Relaxed structures: CaTiMoO6

A uniaxial stress strained CaTiMoO6 along [0001]. Positive strain is tensile. The atoms and the rest of the lattice relaxed, so that the only stress is the imposed one.

CaTiMoO6 (P312), unstable to distortion according to a learned potential, relaxed in PBE (CP2K):
{"group": "P312", "cell": {"a": 5.161, "c": 5.088}, "sites": [["Ca", "1a", 0, 0, 0], ["Mo", "1f", "2/3", "1/3", 0.5], ["O", "6l", 0.3757, 0.0052, 0.2885], ["Ti", "1d", "1/3", "2/3", 0.5]]}

CaTiMoO6 (P312), -2% uniaxial strain along [0001], relaxed in r2SCAN (VASP):
{"group": "P312", "cell": {"a": 5.141, "c": 4.9}, "sites": [["Ca", "1a", 0, 0, 0], ["Mo", "1f", "2/3", "1/3", 0.5], ["O", "6l", 0.3764, 0.006, 0.2839], ["Ti", "1d", "1/3", "2/3", 0.5]]}

CaTiMoO6 (P312), -2% uniaxial strain along [0001], relaxed in PBEsol (GPAW):
{"group": "P312", "cell": {"a": 5.114, "c": 4.884}, "sites": [["Ca", "1a", 0, 0, 0], ["Mo", "1f", "2/3", "1/3", 0.5], ["O", "6l", 0.3753, 0.0062, 0.2832], ["Ti", "1d", "1/3", "2/3", 0.5]]}

CaTiMoO6 (P312), -2% uniaxial strain along [0001], relaxed in PBE (CP2K):
{"group": "P312", "cell": {"a": 5.177, "c": 4.987}, "sites": [["Ca", "1a", 0, 0, 0], ["Mo", "1f", "2/3", "1/3", 0.5], ["O", "6l", 0.3765, 0.0053, 0.2853], ["Ti", "1d", "1/3", "2/3", 0.5]]}

CaTiMoO6 (P312), -1% uniaxial strain along [0001], relaxed in r2SCAN (VASP):
{"group": "P312", "cell": {"a": 5.132, "c": 4.95}, "sites": [["Ca", "1a", 0, 0, 0], ["Mo", "1f", "2/3", "1/3", 0.5], ["O", "6l", 0.3759, 0.0059, 0.2855], ["Ti", "1d", "1/3", "2/3", 0.5]]}

CaTiMoO6 (P312), -1% uniaxial strain along [0001], relaxed in PBEsol (GPAW):
{"group": "P312", "cell": {"a": 5.105, "c": 4.934}, "sites": [["Ca", "1a", 0, 0, 0], ["Mo", "1f", "2/3", "1/3", 0.5], ["O", "6l", 0.3747, 0.0062, 0.2848], ["Ti", "1d", "1/3", "2/3", 0.5]]}

CaTiMoO6 (P312), -1% uniaxial strain along [0001], relaxed in PBE (CP2K):
{"group": "P312", "cell": {"a": 5.169, "c": 5.037}, "sites": [["Ca", "1a", 0, 0, 0], ["Mo", "1f", "2/3", "1/3", 0.5], ["O", "6l", 0.3761, 0.0053, 0.2868], ["Ti", "1d", "1/3", "2/3", 0.5]]}

CaTiMoO6 (P312), +1% uniaxial strain along [0001], relaxed in r2SCAN (VASP):
{"group": "P312", "cell": {"a": 5.116, "c": 5.05}, "sites": [["Ca", "1a", 0, 0, 0], ["Mo", "1f", "2/3", "1/3", 0.5], ["O", "6l", 0.375, 0.0059, 0.2887], ["Ti", "1d", "1/3", "2/3", 0.5]]}

CaTiMoO6 (P312), +1% uniaxial strain along [0001], relaxed in PBEsol (GPAW):
{"group": "P312", "cell": {"a": 5.089, "c": 5.034}, "sites": [["Ca", "1a", 0, 0, 0], ["Mo", "1f", "2/3", "1/3", 0.5], ["O", "6l", 0.3736, 0.0062, 0.2881], ["Ti", "1d", "1/3", "2/3", 0.5]]}

CaTiMoO6 (P312), +1% uniaxial strain along [0001], relaxed in PBE (CP2K):
{"group": "P312", "cell": {"a": 5.153, "c": 5.139}, "sites": [["Ca", "1a", 0, 0, 0], ["Mo", "1f", "2/3", "1/3", 0.5], ["O", "6l", 0.3752, 0.0052, 0.2901], ["Ti", "1d", "1/3", "2/3", 0.5]]}

CaTiMoO6 (P312), +2% uniaxial strain along [0001], relaxed in r2SCAN (VASP):
{"group": "P312", "cell": {"a": 5.108, "c": 5.1}, "sites": [["Ca", "1a", 0, 0, 0], ["Mo", "1f", "2/3", "1/3", 0.5], ["O", "6l", 0.3745, 0.0059, 0.2903], ["Ti", "1d", "1/3", "2/3", 0.5]]}

CaTiMoO6 (P312), +2% uniaxial strain along [0001], relaxed in PBEsol (GPAW):
{"group": "P312", "cell": {"a": 5.08, "c": 5.083}, "sites": [["Ca", "1a", 0, 0, 0], ["Mo", "1f", "2/3", "1/3", 0.5], ["O", "6l", 0.373, 0.0061, 0.2897], ["Ti", "1d", "1/3", "2/3", 0.5]]}

CaTiMoO6 (P312), +2% uniaxial strain along [0001], relaxed in PBE (CP2K):
{"group": "P312", "cell": {"a": 5.145, "c": 5.19}, "sites": [["Ca", "1a", 0, 0, 0], ["Mo", "1f", "2/3", "1/3", 0.5], ["O", "6l", 0.3748, 0.0052, 0.2916], ["Ti", "1d", "1/3", "2/3", 0.5]]}

CaTiMoO6 (P312), +2% uniaxial strain along [0001], other dimensions held, relaxed in r2SCAN (VASP):
{"group": "P312", "cell": {"a": 5.124, "c": 5.1}, "sites": [["Ca", "1a", 0, 0, 0], ["Mo", "1f", "2/3", "1/3", 0.5], ["O", "6l", 0.3751, 0.006, 0.2906], ["Ti", "1d", "1/3", "2/3", 0.5]]}

CaTiMoO6 (P312), +2% uniaxial strain along [0001], other dimensions held, relaxed in PBEsol (GPAW):
{"group": "P312", "cell": {"a": 5.097, "c": 5.083}, "sites": [["Ca", "1a", 0, 0, 0], ["Mo", "1f", "2/3", "1/3", 0.5], ["O", "6l", 0.3736, 0.0063, 0.29], ["Ti", "1d", "1/3", "2/3", 0.5]]}

CaTiMoO6 (P312), +2% uniaxial strain along [0001], other dimensions held, relaxed in PBE (CP2K):
{"group": "P312", "cell": {"a": 5.161, "c": 5.19}, "sites": [["Ca", "1a", 0, 0, 0], ["Mo", "1f", "2/3", "1/3", 0.5], ["O", "6l", 0.3754, 0.0054, 0.2918], ["Ti", "1d", "1/3", "2/3", 0.5]]}
